Relaxed structures: LiBH4

In LiBH4, one B atom in 8 was replaced by Zn or Ge. All runs used one cell of 48 atoms, in which the atoms and the lattice relaxed.

LiBH4 (Ama2), relaxed in r2SCAN (VASP):
{"group": "Ama2", "cell": {"a": 6.228, "b": 5.626, "c": 5.592}, "sites": [["B", "4b", 0.25, 0.2357, 0.2545], ["H", "4b", 0.25, 0.0194, 0.2539], ["H", "4b", 0.25, 0.2858, 0.4656], ["H", "8c", 0.0909, 0.3161, 0.1566], ["Li", "4a", 0, 0, 0.0119]]}

LiBH4 (Ama2), relaxed in HSE06 (our DFT code):
{"group": "Ama2", "cell": {"a": 6.284, "b": 5.658, "c": 5.715}, "sites": [["B", "4b", 0.25, 0.2363, 0.2521], ["H", "4b", 0.25, 0.0209, 0.257], ["H", "4b", 0.25, 0.2927, 0.4576], ["H", "8c", 0.0924, 0.314, 0.1545], ["Li", "4a", 0, 0, 0.0234]]}

LiBH4 (Ama2), relaxed in PBE0-1/3 (our DFT code):
{"group": "Ama2", "cell": {"a": 6.266, "b": 5.644, "c": 5.694}, "sites": [["B", "4b", 0.25, 0.2361, 0.2525], ["H", "4b", 0.25, 0.0205, 0.2568], ["H", "4b", 0.25, 0.292, 0.4584], ["H", "8c", 0.0921, 0.3141, 0.1547], ["Li", "4a", 0, 0, 0.0221]]}

Zn substituting for B in LiBH4 (Ama2), 1 in 8, spin-polarized, relaxed in PBEsol (our DFT code) (doubtful):
48
Lattice="0 5.3228 -5.7398 0 -5.5172 -5.9279 -6.3528 -0.0972 -5.8339" pbc="T T T"
H -6.258 0.859 -15.787
H -4.765 1.445 -14.077
H -5.791 -1.06 -13.956
H -3.738 -1.06 -13.956
B -4.765 -1.484 -13.413
H -4.765 -1.153 -12.231
Li -3.137 -0.054 -11.579
H -2.802 -1.971 -10.718
H -5.758 1.675 -10.68
H -3.771 1.675 -10.679
H -4.765 -0.073 -10.379
H -4.765 4.65 -10.38
B -1.735 -1.519 -10.303
H -1.715 -0.293 -10.298
B -4.765 1.139 -10.188
H -3.272 -4.464 -10.047
Zn -4.765 -4.902 -9.592
H -1.58 -1.775 -9.114
H -4.765 1.232 -8.966
Li -3.175 2.502 -8.77
Li -3.093 -2.925 -8.658
Li -0.084 2.495 -8.564
H -5.77 -1.243 -8.139
H -3.759 -1.243 -8.139
H -2.606 0.805 -7.769
H -2.535 -4.585 -7.6
H -0.641 0.835 -7.506
H -4.765 2.801 -7.498
H -1.498 -2.858 -7.408
B -4.765 -1.241 -7.435
H -1.678 2.562 -7.313
B -1.477 -4.073 -7.236
B -1.7 1.347 -7.142
H -4.765 -0.098 -6.943
H -4.765 -2.104 -6.568
H -1.323 -4.178 -6.026
H -1.854 1.242 -5.932
Li -3.153 -0.209 -5.775
Li -0.039 0.043 -5.745
Li -0.024 5.211 -5.681
H -2.359 -1.896 -5.137
H -0.817 3.524 -5.043
H -0.375 -1.873 -4.885
B -1.441 -1.422 -4.469
H -1.461 -0.196 -4.464
H -1.596 -1.678 -3.28
Li -0.002 2.599 -2.936
H -0.571 0.902 -1.935

Ge substituting for B in LiBH4 (Ama2), 1 in 8, spin-polarized, relaxed in PBEsol (our DFT code):
48
Lattice="0 5.2551 -5.8594 0 -5.5045 -6.1389 -6.3263 -0.1247 -5.9992" pbc="T T T"
Li -6.272 -2.721 -14.975
H -4.745 -2.865 -13.661
H -5.743 -1.094 -13.605
H -3.747 -1.094 -13.605
B -4.745 -1.711 -13.229
H -1.837 0.51 -12.699
H -4.745 -1.879 -12.006
Li -6.164 -0.497 -11.679
Li -3.326 -0.497 -11.679
H -5.93 -4.392 -11.287
H -5.746 1.329 -11.174
H -3.744 1.329 -11.174
H -2.586 -2.116 -10.76
H -1.622 -0.319 -10.774
B -4.745 0.999 -10.544
B -1.58 -1.493 -10.418
Ge -4.745 -4.578 -10.259
H -4.745 -0.213 -10.28
H -4.745 -2.813 -9.974
H -4.745 4.53 -9.832
H -4.745 1.55 -9.44
H -1.503 -1.405 -9.196
Li -3.156 -2.6 -8.839
Li -3.218 2.784 -8.836
H -2.326 -4.311 -8.72
H -0.837 1.069 -8.58
H -2.755 1.065 -8.04
H -5.72 -0.98 -7.908
H -3.77 -0.98 -7.908
B -1.549 -4.041 -7.805
B -1.614 1.339 -7.665
H -4.745 -2.734 -7.513
H -1.623 -2.87 -7.426
B -4.745 -1.514 -7.374
H -1.54 2.509 -7.286
H -1.326 0.635 -6.7
H -4.745 -1.315 -6.158
Li -2.95 -0.337 -6.215
Li -0.213 5.043 -6.075
H -3.56 1.112 -5.148
H -2.555 -1.947 -4.901
H -0.577 -1.991 -4.761
H -1.542 -0.195 -4.775
H -0.608 3.432 -4.761
B -1.584 -1.368 -4.419
H -1.66 -1.281 -3.196
Li -0.007 -2.475 -2.84
H -0.408 1.19 -2.041

Ge substituting for B in LiBH4 (Ama2), 1 in 8, spin-polarized, relaxed in HSE06 (our DFT code):
48
Lattice="0 5.3824 -5.9262 0 -5.6632 -6.2317 -6.4049 -0.1404 -6.079" pbc="T T T"
Li -6.383 -2.775 -15.123
H -4.804 -2.897 -13.87
H -5.795 -1.149 -13.74
H -3.812 -1.149 -13.74
B -4.804 -1.772 -13.388
H -1.76 0.488 -12.928
H -4.804 -1.963 -12.181
Li -6.238 -0.575 -11.803
Li -3.37 -0.575 -11.803
H -5.796 1.238 -11.456
H -3.812 1.238 -11.456
H -5.987 -4.575 -11.393
H -2.606 -2.189 -10.869
H -1.645 -0.417 -10.94
B -4.804 0.982 -10.796
B -1.604 -1.57 -10.545
Ge -4.804 -4.757 -10.378
H -4.804 -0.195 -10.428
H -4.804 -2.994 -10.026
H -4.804 4.651 -9.96
H -4.804 1.666 -9.779
H -1.534 -1.459 -9.332
Li -6.4 -2.686 -8.92
Li -3.207 -2.686 -8.92
Li -3.224 2.888 -8.892
H -2.36 -4.388 -8.813
H -0.842 1.135 -8.66
H -2.774 1.153 -8.239
H -5.781 -1.023 -7.979
H -3.827 -1.023 -7.979
B -1.541 -4.144 -7.942
B -1.661 1.379 -7.789
H -4.804 -2.75 -7.584
H -1.627 -2.996 -7.524
B -4.804 -1.54 -7.453
H -1.576 2.527 -7.371
H -1.443 0.628 -6.85
H -4.804 -1.332 -6.249
Li -3.013 -0.36 -6.248
Li -0.19 5.162 -6.095
H -3.62 1.088 -5.162
H -2.564 -2.017 -4.925
H -1.557 -0.276 -4.861
H -0.597 -2.049 -4.79
H -0.639 3.506 -4.772
B -1.599 -1.429 -4.466
H -1.669 -1.318 -3.253
H -0.429 1.293 -2.16

Ge substituting for B in LiBH4 (Ama2), 1 in 8, spin-polarized, relaxed in PBE0-1/3 (our DFT code):
48
Lattice="0 5.3431 -5.9157 0 -5.6229 -6.2214 -6.3939 -0.1399 -6.0685" pbc="T T T"
Li -6.363 -2.751 -15.107
H -4.795 -2.886 -13.847
H -5.786 -1.139 -13.716
H -3.805 -1.139 -13.716
B -4.795 -1.762 -13.364
H -1.769 0.464 -12.917
H -4.795 -1.953 -12.159
Li -6.228 -0.569 -11.787
Li -3.362 -0.569 -11.787
H -5.979 -4.546 -11.369
H -5.786 1.24 -11.431
H -3.805 1.24 -11.431
H -2.601 -2.177 -10.852
H -1.646 -0.404 -10.916
B -4.795 0.981 -10.773
B -1.602 -1.556 -10.525
Ge -4.795 -4.728 -10.36
H -4.795 -0.195 -10.41
H -4.795 -2.969 -10.017
H -4.795 4.604 -9.939
H -4.795 1.661 -9.755
H -1.533 -1.449 -9.314
Li -6.389 -2.669 -8.906
Li -3.202 -2.669 -8.906
Li -3.228 2.872 -8.885
H -2.337 -4.358 -8.816
H -0.86 1.125 -8.663
H -2.78 1.15 -8.204
H -5.771 -1.016 -7.967
H -3.82 -1.016 -7.967
B -1.538 -4.117 -7.927
B -1.658 1.366 -7.774
H -4.795 -2.741 -7.576
H -1.637 -2.975 -7.5
B -4.795 -1.533 -7.441
H -1.56 2.508 -7.348
H -1.428 0.604 -6.849
H -4.795 -1.328 -6.239
Li -3.003 -0.361 -6.242
Li -0.194 5.122 -6.089
H -3.612 1.077 -5.148
H -2.56 -1.999 -4.917
H -0.596 -2.037 -4.783
H -1.551 -0.264 -4.848
H -0.637 3.484 -4.764
B -1.595 -1.416 -4.457
H -1.664 -1.309 -3.246
H -0.417 1.29 -2.135
